Y3Zr2TiN6 (C2/m)

This crystal was built from YHfN2 (R-3m) by replacing Hf by Ti, then replacing 66.7% of the Ti by Zr in an ordered pattern.

Method
The geometry is from r2SCAN (500 eV cutoff) under symmetry constraints. Values from PBEsol and the machine-learned potential PET-OMAD-S follow a separate relaxation.

Computing times, on virtual CPUs of a shared AMD EPYC server
Method | k-points | One run
r2SCAN | 7×7×7 | 2.5 min on 1 CPU
PBEsol | 7×7×7 | 95 s on 1 CPU
r2SCAN (second run) | 7×7×7 | 2.4 min on 1 CPU
PET-OMAD-S | n/a | under 1 s on 1 CPU
One run is the wall time to compute the 12-atom cell from scratch, at fixed geometry with those k-points, plus any analysis of its bands, orbitals and charges, which differs between methods.

The density of states is a broadened average over interpolated bands, and can be 20% or more from the value at the Fermi level itself.

Properties
Property | Method and value
Formation energy (eV/atom) | r2SCAN gives −1.927, PBEsol gives −1.866, PET-OMAD-S gives −1.908
Volume per atom (Å³) | r2SCAN gives 12.72, PBEsol gives 12.42, PET-OMAD-S gives 12.37
Bulk modulus (GPa) | PBEsol gives 218, PET-OMAD-S gives 202
Density of states within 0.4 eV of E_F (states/eV per atom) | r2SCAN gives 0.29, PBEsol gives 0.28
Shear modulus (GPa) | PBEsol gives 156, PET-OMAD-S gives 146
Debye temperature from elasticity (K) | PBEsol gives 697, PET-OMAD-S gives 673

It has no band gap in r2SCAN, and the states at the Fermi level are mainly Ti d, Zr d and Y d.

Stability
At 0 K, r2SCAN finds no imaginary vibration at the zone centre. Its r2SCAN energy of mixing from YTiN2 and YZrN2 in the R-3m structure is +13 meV/atom.

Structure
data_Y3Zr2TiN6
_symmetry_space_group_name_H-M 'C2/m'
_symmetry_Int_Tables_number 12
_cell_length_a 5.694
_cell_length_b 9.858
_cell_length_c 5.761
_cell_angle_alpha 90
_cell_angle_beta 109.24
_cell_angle_gamma 90
loop_
_atom_site_label
_atom_site_fract_x
_atom_site_fract_y
_atom_site_fract_z
N1 0.2602 0.3359 0.2728
N2 0.2524 0 0.2716
Y1 0 0.1657 0
Y2 0 0.5 0
Ti1 0 0 0.5
Zr1 0 0.333 0.5